Relaxed structures: PdSeS

Films of PdSeS with (010) faces were cut to different thicknesses. Each has the bulk's composition, and bare surfaces. Indices refer to the conventional cell of the ordered crystal (P21/c). The in-plane lattice was held at the bulk's, and all atoms relaxed.

The (010) surface of PdSeS (P21/c), 5.7 Å film, relaxed in PBEsol (Quantum ESPRESSO):
12
Lattice="7.4111 0.0174 0 -0.1383 5.606 0 0 0 17.1636" pbc="T T F"
Se 2.616 2.081 6.163
S 0.765 4.891 6.518
Pd 2.921 0.023 7.378
Pd 0.674 2.803 7.454
Se 3.956 3.561 7.475
S 7.249 0.7 7.708
S 3.544 0.692 9.455
Pd 4.38 2.812 9.71
Se 0.25 3.552 9.688
Pd 6.627 0.031 9.786
S 4.471 4.9 10.645
Se 6.322 2.089 11.001

The (010) surface of PdSeS (P21/c), 8.5 Å film, relaxed in PBEsol (Quantum ESPRESSO):
18
Lattice="7.4111 0.0174 0 -0.1383 5.606 0 0 0 20.0049" pbc="T T F"
Se 2.754 2.024 6.142
S 0.767 4.821 6.424
Pd 0.607 2.687 7.212
Pd 2.868 5.523 7.235
Se 3.991 3.434 7.635
S 7.261 0.556 7.718
S 3.123 0.627 9.415
Se 0.781 3.427 9.501
Pd 0 0 10.002
Pd 3.636 2.812 10.002
Se 6.491 2.196 10.503
S 4.15 4.996 10.59
S 0.012 5.067 12.287
Se 3.281 2.19 12.37
Pd 4.405 0.1 12.77
Pd 6.666 2.937 12.793
S 6.506 0.802 13.581
Se 4.519 3.6 13.863

The (010) surface of PdSeS (P21/c), 11.4 Å film, relaxed in PBEsol (Quantum ESPRESSO):
24
Lattice="7.4111 0.0174 0 -0.1383 5.606 0 0 0 22.8461" pbc="T T F"
Se 2.719 2.068 6.135
S 0.797 4.875 6.441
Pd 0.581 2.727 7.188
Pd 2.938 5.551 7.188
Se 4.053 3.453 7.58
S 7.215 0.6 7.686
S 3.164 0.697 9.364
Se 0.626 3.47 9.453
Pd 7.37 0.078 9.975
Pd 3.608 2.886 9.951
Se 6.457 2.239 10.671
S 4.11 5.095 10.666
Se 2.751 2.23 12.175
S 0.404 5.087 12.18
Pd 3.665 0.07 12.871
Pd 7.314 2.894 12.895
Se 4.331 3.479 13.393
S 6.87 0.706 13.483
S 3.51 0.592 15.161
Se 0.347 3.445 15.266
Pd 4.287 2.735 15.658
Pd 6.644 5.56 15.658
S 4.502 4.884 16.405
Se 6.424 2.077 16.711
